Relaxed structures: Ga2S2Te

In Ga2S2Te, a fraction x of the Ga atoms was replaced by In. Every composition used one cell of 10 atoms with 4 of these sites, and the atoms and the lattice relaxed.

Ga2S2Te (Cc), relaxed in r2SCAN (our DFT code):
{"group": "Cc", "cell": {"a": 11.587, "b": 7.042, "c": 7.482, "beta": 121.31}, "sites": [["Ga", "4a", 0.3314, 0.1139, 0.9917], ["Ga", "4a", 0.4995, 0.4514, 0.5019], ["S", "4a", 0.1334, 0.0603, 0.3688], ["S", "4a", 0.3027, 0.3995, 0.8482], ["Te", "4a", 0.4841, 0.0904, 0.3981]]}

Ga2S2Te (Cc), relaxed in vdW-DF-cx (VASP):
{"group": "Cc", "cell": {"a": 11.423, "b": 6.859, "c": 7.454, "beta": 121.13}, "sites": [["Ga", "4a", 0.0002, 0.054, 0.0029], ["Ga", "4a", 0.3298, 0.1155, 0.9886], ["S", "4a", 0.1346, 0.0748, 0.3723], ["S", "4a", 0.2955, 0.4134, 0.8505], ["Te", "4a", 0.491, 0.0781, 0.3944]]}

Ga2S2Te (Cc), relaxed in r2SCAN+D3(BJ) (our DFT code):
{"group": "Cc", "cell": {"a": 11.479, "b": 6.93, "c": 7.451, "beta": 121.27}, "sites": [["Ga", "4a", 0.3308, 0.1143, 0.9903], ["Ga", "4a", 0.5, 0.4485, 0.5022], ["S", "4a", 0.1338, 0.0662, 0.3699], ["S", "4a", 0.2998, 0.4061, 0.8505], ["Te", "4a", 0.4868, 0.0846, 0.396]]}

Ga2S2Te (Cc), relaxed in SCAN+rVV10 (VASP):
{"group": "Cc", "cell": {"a": 11.488, "b": 6.92, "c": 7.47, "beta": 121.42}, "sites": [["Ga", "4a", 0.3313, 0.1138, 0.9904], ["Ga", "4a", 0.4999, 0.4492, 0.5003], ["S", "4a", 0.1337, 0.0668, 0.3694], ["S", "4a", 0.2986, 0.4074, 0.8524], ["Te", "4a", 0.4876, 0.0835, 0.3963]]}

InGa3S4Te2 (P1), relaxed in PBEsol (our DFT code):
10
Lattice="-5.8211 -3.5336 0.0682 -5.7566 3.4277 0.023 3.9687 0.0765 -6.5145" pbc="T T T"
S 0.237 0.672 -4.082
Te -3.534 0.559 -3.97
S -7.525 0.437 -3.927
Ga -5.682 -0.78 -3.214
Ga -3.726 3.083 -3.218
S -1.961 -0.699 -0.99
S -9.417 -0.682 -0.822
Te -5.434 -0.471 -0.622
Ga -7.728 0.703 -0.064
In -5.855 -3.153 0.026

InGa3S4Te2 (P1), relaxed in SCAN+rVV10 (VASP):
10
Lattice="-5.8572 -3.5449 0.0627 -5.7841 3.4251 0.0129 3.9817 0.0856 -6.5203" pbc="T T T"
S 0.256 0.674 -4.075
S -7.575 0.399 -3.963
Te -3.573 0.558 -3.979
Ga -5.711 -0.788 -3.233
Ga -3.742 3.081 -3.221
S -1.955 -0.705 -0.99
S -9.466 -0.668 -0.833
Te -5.498 -0.48 -0.638
Ga -7.773 0.708 -0.057
In -5.893 -3.157 0.003

InGa3S4Te2 (P1), relaxed in HSE06 (our DFT code):
10
Lattice="-5.9246 -3.6168 0.0462 -5.8622 3.5135 -0.0023 4.0134 0.0795 -6.5495" pbc="T T T"
S 0.323 0.756 -4.133
S -7.672 0.355 -4.009
Te -3.702 0.644 -4.007
Ga -5.795 -0.799 -3.255
Ga -3.806 3.189 -3.253
S -1.914 -0.776 -1.005
S -9.599 -0.601 -0.878
Te -5.625 -0.553 -0.648
Ga -7.871 0.727 -0.079
In -5.967 -3.249 0.011

InGaS2Te (Cc), relaxed in r2SCAN (our DFT code):
{"group": "Cc", "cell": {"a": 11.98, "b": 7.426, "c": 7.577, "beta": 120.97}, "sites": [["Ga", "4a", 0.4956, 0.4505, 0.503], ["In", "4a", 0.3324, 0.1208, 0.9934], ["S", "4a", 0.1233, 0.0532, 0.3646], ["S", "4a", 0.3065, 0.4099, 0.8304], ["Te", "4a", 0.4933, 0.1056, 0.4174]]}

InGaS2Te (Cc), relaxed in PBEsol (our DFT code):
{"group": "Cc", "cell": {"a": 11.757, "b": 7.291, "c": 7.528, "beta": 120.83}, "sites": [["Ga", "4a", 0.4954, 0.446, 0.5036], ["In", "4a", 0.3321, 0.1211, 0.9907], ["S", "4a", 0.1238, 0.0629, 0.3675], ["S", "4a", 0.2997, 0.4189, 0.8321], ["Te", "4a", 0.0001, 0.4017, 0.9149]]}

InGaS2Te (Cc), relaxed in vdW-DF-cx (VASP):
{"group": "Cc", "cell": {"a": 11.756, "b": 7.135, "c": 7.55, "beta": 120.42}, "sites": [["Ga", "4a", 0.4974, 0.4405, 0.5054], ["In", "4a", 0.3294, 0.1234, 0.9876], ["S", "4a", 0.1242, 0.0723, 0.3693], ["S", "4a", 0.2978, 0.4332, 0.8387], ["Te", "4a", 0.0024, 0.4128, 0.9078]]}

InGaS2Te (Cc), relaxed in r2SCAN+D3(BJ) (our DFT code):
{"group": "Cc", "cell": {"a": 11.84, "b": 7.268, "c": 7.548, "beta": 120.72}, "sites": [["Ga", "4a", 0.4966, 0.4457, 0.504], ["In", "4a", 0.3311, 0.1217, 0.9908], ["S", "4a", 0.1236, 0.0615, 0.3662], ["S", "4a", 0.3027, 0.4204, 0.8351], ["Te", "4a", 0.4971, 0.0974, 0.4127]]}

InGaS2Te (Cc), relaxed in SCAN+rVV10 (VASP):
{"group": "Cc", "cell": {"a": 11.818, "b": 7.247, "c": 7.545, "beta": 120.63}, "sites": [["Ga", "4a", 0.4967, 0.4451, 0.5044], ["In", "4a", 0.3309, 0.1231, 0.9918], ["S", "4a", 0.1241, 0.0624, 0.3674], ["S", "4a", 0.3024, 0.4206, 0.8332], ["Te", "4a", 0.497, 0.0958, 0.4121]]}

InGaS2Te (Cc), relaxed in HSE06 (our DFT code):
{"group": "Cc", "cell": {"a": 12.045, "b": 7.472, "c": 7.597, "beta": 121.26}, "sites": [["Ga", "4a", 0.4954, 0.4523, 0.5024], ["In", "4a", 0.3334, 0.1202, 0.9948], ["S", "4a", 0.1233, 0.048, 0.3635], ["S", "4a", 0.308, 0.4052, 0.8294], ["Te", "4a", 0.491, 0.1081, 0.4187]]}

In3GaS4Te2 (P1), relaxed in PBEsol (our DFT code):
10
Lattice="-5.9735 -3.7185 0.0162 -5.8987 3.5951 -0.0167 4.0177 0.0716 -6.6099" pbc="T T T"
S 0.302 0.628 -4.288
S -7.863 0.402 -4.071
Te -3.585 0.686 -3.969
In -5.832 -0.876 -3.311
Ga -3.908 3.215 -3.283
S -1.891 -0.668 -1.178
S -9.788 -0.681 -0.935
Te -5.514 -0.626 -0.56
In -7.922 0.776 -0.118
In -6.082 -3.298 0.014

In3GaS4Te2 (P1), relaxed in SCAN+rVV10 (VASP):
10
Lattice="-6.0039 -3.7127 0.0019 -5.9241 3.5823 -0.0315 4.0206 0.0744 -6.6245" pbc="T T T"
S 0.317 0.625 -4.302
S -7.909 0.373 -4.122
Te -3.639 0.671 -3.996
In -5.883 -0.89 -3.322
Ga -3.93 3.202 -3.307
S -1.867 -0.668 -1.183
S -9.827 -0.663 -0.973
Te -5.57 -0.619 -0.585
In -7.972 0.785 -0.115
In -6.1 -3.289 -0.002

In3GaS4Te2 (P1), relaxed in HSE06 (our DFT code):
10
Lattice="-6.1136 -3.8185 0.0004 -6.0414 3.6989 -0.0375 4.0928 0.0758 -6.6372" pbc="T T T"
S 0.423 0.743 -4.337
S -8.047 0.297 -4.151
Te -3.81 0.789 -3.984
In -5.98 -0.896 -3.33
Ga -4.004 3.356 -3.317
S -1.831 -0.776 -1.193
S -10.022 -0.575 -0.989
Te -5.778 -0.725 -0.566
In -8.117 0.807 -0.116
In -6.228 -3.429 -0.006

In2S2Te (Cc), relaxed in r2SCAN (our DFT code):
{"group": "Cc", "cell": {"a": 12.24, "b": 7.474, "c": 8.002, "beta": 121.64}, "sites": [["In", "4a", 0.3333, 0.1113, 0.9914], ["In", "4a", 0.497, 0.443, 0.5005], ["S", "4a", 0.1332, 0.0714, 0.3723], ["S", "4a", 0.2937, 0.4051, 0.8453], ["Te", "4a", 0.4939, 0.0819, 0.3993]]}

In2S2Te (Cc), relaxed in PBEsol (our DFT code):
{"group": "Cc", "cell": {"a": 12.027, "b": 7.286, "c": 7.958, "beta": 121.91}, "sites": [["In", "4a", 0.0032, 0.0616, 0.0037], ["In", "4a", 0.1668, 0.3898, 0.511], ["S", "4a", 0.2138, 0.0833, 0.6466], ["S", "4a", 0.367, 0.4171, 0.1279], ["Te", "4a", 0.4982, 0.0707, 0.6019]]}

In2S2Te (Cc), relaxed in vdW-DF-cx (VASP):
{"group": "Cc", "cell": {"a": 12.057, "b": 7.197, "c": 7.954, "beta": 121.67}, "sites": [["In", "4a", 0.0019, 0.0649, 0.0012], ["In", "4a", 0.1687, 0.3875, 0.5133], ["S", "4a", 0.215, 0.075, 0.6467], ["S", "4a", 0.3659, 0.4109, 0.1244], ["Te", "4a", 0.4974, 0.0637, 0.6056]]}

In2S2Te (Cc), relaxed in SCAN+rVV10 (VASP):
{"group": "Cc", "cell": {"a": 12.119, "b": 7.279, "c": 7.938, "beta": 121.37}, "sites": [["In", "4a", 0.0013, 0.067, 0.997], ["In", "4a", 0.1689, 0.3824, 0.512], ["S", "4a", 0.2091, 0.0789, 0.6517], ["S", "4a", 0.3659, 0.4241, 0.124], ["Te", "4a", 0.0036, 0.4318, 0.1065]]}

In2S2Te (Cc), relaxed in HSE06 (our DFT code):
{"group": "Cc", "cell": {"a": 12.287, "b": 7.547, "c": 8.008, "beta": 121.8}, "sites": [["In", "4a", 0.3342, 0.111, 0.9928], ["In", "4a", 0.4966, 0.4452, 0.4997], ["S", "4a", 0.1327, 0.0651, 0.3707], ["S", "4a", 0.2961, 0.4001, 0.8446], ["Te", "4a", 0.4915, 0.0867, 0.401]]}
